Relaxed structures: Hf4Zr3C2N5

The amount of P in Hf4Zr3C2N5 was varied, by putting it in place of one N atom (site 5 of 5) in cells of 28 and 14 atoms. In each cell the atoms and the lattice relaxed.

Hf4Zr3C2N5 (I4mm), relaxed in HSE06:
{"group": "I4mm", "cell": {"a": 3.231, "c": 32.062}, "sites": [["C", "2a", 0, 0, 0.071], ["C", "2a", 0, 0, 0.214], ["Hf", "2a", 0, 0, 0.0004], ["Hf", "2a", 0, 0, 0.1427], ["Hf", "2a", 0, 0, 0.5715], ["Hf", "2a", 0, 0, 0.7142], ["N", "2a", 0, 0, 0.3572], ["N", "2a", 0, 0, 0.4999], ["N", "2a", 0, 0, 0.6428], ["N", "2a", 0, 0, 0.7857], ["N", "2a", 0, 0, 0.9294], ["Zr", "2a", 0, 0, 0.2855], ["Zr", "2a", 0, 0, 0.4282], ["Zr", "2a", 0, 0, 0.8575]]}

Hf4Zr3C2N5 (I4mm), relaxed in HSEsol:
{"group": "I4mm", "cell": {"a": 3.212, "c": 31.87}, "sites": [["C", "2a", 0, 0, 0.071], ["C", "2a", 0, 0, 0.214], ["Hf", "2a", 0, 0, 0.0004], ["Hf", "2a", 0, 0, 0.1427], ["Hf", "2a", 0, 0, 0.5715], ["Hf", "2a", 0, 0, 0.7141], ["N", "2a", 0, 0, 0.3572], ["N", "2a", 0, 0, 0.5], ["N", "2a", 0, 0, 0.6427], ["N", "2a", 0, 0, 0.7856], ["N", "2a", 0, 0, 0.9294], ["Zr", "2a", 0, 0, 0.2856], ["Zr", "2a", 0, 0, 0.4283], ["Zr", "2a", 0, 0, 0.8574]]}

P substituting for N (site 5 of 5) in Hf4Zr3C2N5 (I4mm), 10% P, relaxed in r2SCAN:
28
Lattice="-3.2872 3.2872 0 -3.2878 -3.2878 0 1.6439 1.6439 16.2064" pbc="T T T"
P -1.644 -1.644 0.01
N -3.287 0 2.375
N 0 0 2.368
Zr -1.644 1.644 2.359
Zr -1.644 -1.644 2.487
N -1.644 1.644 4.643
N -1.644 -1.644 4.699
Zr -3.287 0 4.687
Zr 0 0 4.684
Zr -1.644 -1.644 6.977
N -3.287 0 6.982
N 0 0 6.984
Zr -1.644 1.644 6.968
Hf 0 0 9.25
C -1.644 -1.644 9.27
Hf -3.287 0 9.255
C -1.644 1.644 9.265
Hf -1.644 -1.644 11.544
N -3.287 0 11.543
N 0 0 11.51
Hf -1.644 1.644 11.542
Hf 0 0 13.73
C -1.644 -1.644 13.826
Hf -3.287 0 13.831
C -1.644 1.644 13.826
Hf -1.644 -1.644 16.148
Hf -1.644 1.644 16.146
N -3.287 0 16.188

P substituting for N (site 5 of 5) in Hf4Zr3C2N5 (I4mm), 10% P, relaxed in PBEsol:
28
Lattice="-3.2652 3.2652 0 -3.265 -3.265 0 1.6325 1.6325 16.0921" pbc="T T T"
P -1.633 -1.633 0.004
N -3.265 0 2.35
N 0 0 2.345
Zr -1.633 1.633 2.337
Zr -1.633 -1.633 2.467
Zr -3.265 0 4.647
Zr 0 0 4.645
N -1.633 1.633 4.609
N -1.633 -1.633 4.664
Zr -1.633 -1.633 6.921
N -3.265 0 6.926
N 0 0 6.926
Zr -1.633 1.633 6.911
C -1.633 -1.633 9.2
Hf -3.265 0 9.186
Hf 0 0 9.182
C -1.633 1.633 9.196
N 0 0 11.43
Hf -1.633 -1.633 11.462
N -3.265 0 11.465
Hf -1.633 1.633 11.46
Hf 0 0 13.631
C -1.633 -1.633 13.738
Hf -3.265 0 13.746
C -1.633 1.633 13.738
Hf -1.633 -1.633 16.059
N -3.265 0 16.078
Hf -1.633 1.633 16.057

P substituting for N (site 5 of 5) in Hf4Zr3C2N5 (I4mm), 20% P, relaxed in r2SCAN:
14
Lattice="0 -3.2902 0 -3.2902 0 0 1.6451 -1.6451 -17.1796" pbc="T T T"
P 0 -3.29 -17.037
Zr 0 -3.29 -14.249
N -1.645 -1.645 -14.214
N 0 -3.29 -12.039
Zr -1.645 -1.645 -11.964
Zr 0 -3.29 -9.694
N -1.645 -1.645 -9.636
C 0 -3.29 -7.406
Hf -1.645 -1.645 -7.385
Hf 0 -3.29 -5.085
N -1.645 -1.645 -5.138
C 0 -3.29 -2.852
Hf -1.645 -1.645 -2.901
Hf 0 -3.29 -0.658

P substituting for N (site 5 of 5) in Hf4Zr3C2N5 (I4mm), 20% P, relaxed in PBEsol:
14
Lattice="0 -3.2642 0 -3.2642 0 0 1.6321 -1.6321 -17.0931" pbc="T T T"
P 0 -3.264 -16.926
Zr 0 -3.264 -14.164
N -1.632 -1.632 -14.156
N 0 -3.264 -11.96
Zr -1.632 -1.632 -11.906
Zr 0 -3.264 -9.646
N -1.632 -1.632 -9.598
C 0 -3.264 -7.375
Hf -1.632 -1.632 -7.348
Hf 0 -3.264 -5.074
N -1.632 -1.632 -5.113
Hf -1.632 -1.632 -2.901
C 0 -3.264 -2.833
Hf 0 -3.264 -0.652

P substituting for N (site 5 of 5) in Hf4Zr3C2N5 (I4mm), 20% P, relaxed in HSE06:
14
Lattice="0 -3.2827 0 -3.2827 0 0 1.6413 -1.6413 -17.1486" pbc="T T T"
P 0 -3.283 -16.992
Zr 0 -3.283 -14.204
N -1.641 -1.641 -14.183
N 0 -3.283 -12.015
Zr -1.641 -1.641 -11.938
Zr 0 -3.283 -9.687
N -1.641 -1.641 -9.624
C 0 -3.283 -7.405
Hf -1.641 -1.641 -7.382
Hf 0 -3.283 -5.079
N -1.641 -1.641 -5.137
Hf -1.641 -1.641 -2.896
C 0 -3.283 -2.847
Hf 0 -3.283 -0.651

P substituting for N (site 5 of 5) in Hf4Zr3C2N5 (I4mm), 20% P, relaxed in HSEsol:
14
Lattice="0 -3.2627 0 -3.2627 0 0 1.6313 -1.6313 -17.0227" pbc="T T T"
P 0 -3.263 -16.868
Zr 0 -3.263 -14.112
N -1.631 -1.631 -14.095
N 0 -3.263 -11.928
Zr -1.631 -1.631 -11.858
Zr 0 -3.263 -9.619
N -1.631 -1.631 -9.556
C 0 -3.263 -7.349
Hf -1.631 -1.631 -7.323
N -1.631 -1.631 -5.093
Hf 0 -3.263 -5.038
Hf -1.631 -1.631 -2.867
C 0 -3.263 -2.817
Hf 0 -3.263 -0.637
